Relaxed structures: Cr2Pd9Sb

One point defect at a time was put into Cr2Pd9Sb: Cr vacancy; Pd vacancy (site 1 of 4); Pd vacancy (site 4 of 4). The perfect cell has 24 atoms. Its lattice was held, and the atoms relaxed.

Cr2Pd9Sb (P4/mmm), spin-polarized, relaxed in r2SCAN:
{"group": "P4/mmm", "cell": {"a": 3.948, "c": 11.726}, "sites": [["Cr", "2g", 0, 0, 0.3401], ["Pd", "1c", 0.5, 0.5, 0], ["Pd", "2e", 0, 0.5, 0.5], ["Pd", "2h", 0.5, 0.5, 0.3355], ["Pd", "4i", 0, 0.5, 0.1719], ["Sb", "1a", 0, 0, 0]]}

Cr2Pd9Sb (P4/mmm), spin-polarized, relaxed in PBEsol:
{"group": "P4/mmm", "cell": {"a": 3.898, "c": 11.628}, "sites": [["Cr", "2g", 0, 0, 0.3412], ["Pd", "1c", 0.5, 0.5, 0], ["Pd", "2e", 0, 0.5, 0.5], ["Pd", "2h", 0.5, 0.5, 0.3363], ["Pd", "4i", 0, 0.5, 0.1741], ["Sb", "1a", 0, 0, 0]]}

A neutral Cr vacancy in Cr2Pd9Sb (P4/mmm), 24-atom cell, spin-polarized, relaxed in r2SCAN:
{"group": "I4mm", "cell": {"a": 5.584, "c": 23.451}, "sites": [["Cr", "2a", 0, 0, 0.3291], ["Cr", "2a", 0, 0, 0.6699], ["Cr", "2a", 0, 0, 0.8284], ["Pd", "4b", 0, 0.5, 0.1682], ["Pd", "4b", 0, 0.5, 0.3308], ["Pd", "4b", 0, 0.5, 0.4994], ["Pd", "8c", 0.2488, 0.2488, 0.2486], ["Pd", "8c", 0.2488, 0.2488, 0.0876], ["Pd", "8c", 0.2495, 0.2495, 0.4133], ["Sb", "2a", 0, 0, 0.001], ["Sb", "2a", 0, 0, 0.5065]]}

A neutral Cr vacancy in Cr2Pd9Sb (P4/mmm), 24-atom cell, spin-polarized, relaxed in PBEsol:
{"group": "I4mm", "cell": {"a": 5.512, "c": 23.255}, "sites": [["Cr", "2a", 0, 0, 0.3287], ["Cr", "2a", 0, 0, 0.6705], ["Cr", "2a", 0, 0, 0.828], ["Pd", "4b", 0, 0.5, 0.1685], ["Pd", "4b", 0, 0.5, 0.3307], ["Pd", "4b", 0, 0.5, 0.499], ["Pd", "8c", 0.2494, 0.2494, 0.0884], ["Pd", "8c", 0.2498, 0.2498, 0.2492], ["Pd", "8c", 0.2498, 0.2498, 0.4121], ["Sb", "2a", 0, 0, 0.0018], ["Sb", "2a", 0, 0, 0.5057]]}

A neutral Pd vacancy (site 1 of 4) in Cr2Pd9Sb (P4/mmm), 24-atom cell, spin-polarized, relaxed in r2SCAN:
{"group": "I4/mmm", "cell": {"a": 5.584, "c": 23.451}, "sites": [["Cr", "8g", 0, 0.5, 0.1691], ["Pd", "2b", 0, 0, 0.5], ["Pd", "4e", 0, 0, 0.1662], ["Pd", "4e", 0, 0, 0.3334], ["Pd", "8f", 0.25, 0.25, 0.25], ["Pd", "16m", 0.2475, 0.2475, 0.0826], ["Sb", "4c", 0, 0.5, 0]]}

A neutral Pd vacancy (site 1 of 4) in Cr2Pd9Sb (P4/mmm), 24-atom cell, spin-polarized, relaxed in PBEsol:
{"group": "I4/mmm", "cell": {"a": 5.512, "c": 23.255}, "sites": [["Cr", "8g", 0, 0.5, 0.1696], ["Pd", "2b", 0, 0, 0.5], ["Pd", "4e", 0, 0, 0.1666], ["Pd", "4e", 0, 0, 0.3327], ["Pd", "8f", 0.25, 0.25, 0.25], ["Pd", "16m", 0.2484, 0.2484, 0.0841], ["Sb", "4c", 0, 0.5, 0]]}

A neutral Pd vacancy (site 4 of 4) in Cr2Pd9Sb (P4/mmm), 24-atom cell, spin-polarized, relaxed in r2SCAN:
23
Lattice="-3.9485 3.9485 0 -3.9485 -3.9485 0 3.9485 0 11.7257" pbc="T T T"
Sb -3.948 0.045 0.029
Sb -3.948 3.903 0.029
Pd -5.749 -1.974 0.055
Pd -2.148 -1.974 0.055
Pd -5.923 0 2.014
Pd -1.974 0 2.014
Pd -3.948 1.974 1.978
Pd -2.011 -1.974 3.882
Pd -1.938 1.974 3.882
Cr -3.948 -0.017 3.956
Cr 0 0.017 3.956
Pd -3.948 -1.974 5.839
Pd -5.923 0 5.832
Pd -1.974 0 5.832
Pd -3.948 1.974 5.856
Cr -3.948 0.003 7.733
Cr 0 -0.003 7.733
Pd -2.011 -1.974 7.795
Pd -1.937 1.974 7.795
Pd 0 -1.974 9.638
Pd -1.974 0 9.751
Pd 1.974 0 9.751
Pd 0 1.974 9.808

A neutral Pd vacancy (site 4 of 4) in Cr2Pd9Sb (P4/mmm), 24-atom cell, spin-polarized, relaxed in PBEsol:
23
Lattice="-3.8976 3.8976 0 -3.8976 -3.8976 0 3.8976 0 11.6276" pbc="T T T"
Pd -5.768 -1.949 0.033
Pd -2.028 -1.949 0.033
Sb -3.898 0.012 0.044
Sb 0 -0.012 0.044
Pd -5.846 0 2.013
Pd -1.949 0 2.013
Pd -3.898 1.949 2.039
Pd -2.024 -1.949 3.855
Cr -3.898 -0.004 3.948
Cr 0 0.004 3.948
Pd -1.873 1.949 3.855
Pd -3.898 -1.949 5.806
Pd -5.846 0 5.789
Pd -1.949 0 5.789
Pd -3.898 1.949 5.781
Pd -1.959 -1.949 7.719
Cr -3.898 0.005 7.663
Cr 0 -0.005 7.663
Pd -1.938 1.949 7.719
Pd 0 -1.949 9.587
Pd -1.949 0 9.628
Pd 1.949 0 9.628
Pd 0 1.949 9.654
